Magnetic moments of La3Fe7Si2 (P63/mmc)

The starting structure is that of Y3Ni7B2 (P63/mmc), with Ni replaced by Fe, Y replaced by La, and B replaced by Si.

VASP relaxed the atoms and the lattice in PBE, with PBE PAW potentials (Si, Fe_pv, La), a 520 eV cutoff, Gaussian smearing of 0.1 eV and 6×6×2 k-points along the computed cell's own vectors. The spins are collinear and spin–orbit coupling is left out, so no moment has an orbital part. An atom's moment is the part within a sphere round it, so the atoms' moments needn't add up to the cell's. In a test, such moments on V to Ni lay typically 0.2 to 0.4 μB from measured ordered moments. In a test, a search of spin orders like the one below ended with antiparallel spins for three in four known antiferromagnets, and with parallel ones for seven in eight ferromagnets.

Computing times, on virtual CPUs of a shared Intel Xeon server
Method | k-points | Work | Runs | Total CPU time
PBE (VASP) | 6×6×2 | 1 cell of 24 atoms, relaxed | 7 | 18 h
A total includes any relaxation, mostly from another method's geometry, and further runs for band edges, spin states, other properties or references, whose cells and meshes can differ.

The PBE formation energy is against the pure elements, each relaxed by the same method, and has no fitted corrections. In a test on known compounds, such values lay typically 0.05 eV per atom from measured enthalpies, and over 0.18 in one case of ten. It doesn't show whether the crystal is stable against other compounds.

Property | Method and value
Net spin moment of the 24-atom cell | PBE gives 0.00 μB
Formation energy | PBE gives −0.163 eV/atom
Volume | PBE gives 16.30 Å³ per atom

In PBE the state given has antiparallel spins that cancel, and no gap or one of under 0.1 eV. Its spins started with sizes of 3 μB on Fe. The crystal was first relaxed from a start with parallel spins, and two other patterns of signs were then tried at that geometry. The lower lay 14 meV per atom of Fe below the first state, so it was relaxed in its turn and is the one given. The first had parallel spins, with a net moment of 22.07 μB for this cell. An order that wasn't tried may lie lower. The relaxation kept the symmetry of the atoms and their starting spins. Any distortions of under 0.02 Å were then averaged out.

The crystal is hexagonal (P63/mmc). Its 24-atom cell in fractional coordinates:
a, b, c = 5.301, 5.301, 16.074 Å; α, β, γ = 90°, 90°, 120°
Si 0.3333 0.6667 0.25
Si 0.6667 0.3333 0.75
Si 0 0 0.25
Si 0 0 0.75
Fe 0.1644 0.8356 0.3663
Fe 0.1644 0.3288 0.3663
Fe 0.6712 0.8356 0.3663
Fe 0.8356 0.1644 0.6337
Fe 0.8356 0.6712 0.6337
Fe 0.3288 0.1644 0.6337
Fe 0.8356 0.1644 0.8663
Fe 0.8356 0.6712 0.8663
Fe 0.3288 0.1644 0.8663
Fe 0.1644 0.8356 0.1337
Fe 0.1644 0.3288 0.1337
Fe 0.6712 0.8356 0.1337
Fe 0 0 0.5
Fe 0 0 0
La 0.3333 0.6667 0.9621
La 0.6667 0.3333 0.0379
La 0.6667 0.3333 0.4621
La 0.3333 0.6667 0.5379
La 0.3333 0.6667 0.75
La 0.6667 0.3333 0.25

Spin moments in μB, in the same order of atoms:
PBE: 0.00 0.00 0.00 0.00 1.93 1.93 1.93 1.93 1.93 1.93 −1.93 −1.93 −1.93 −1.93 −1.93 −1.93 2.27 −2.27 0.30 0.30 −0.30 −0.30 0.00 0.00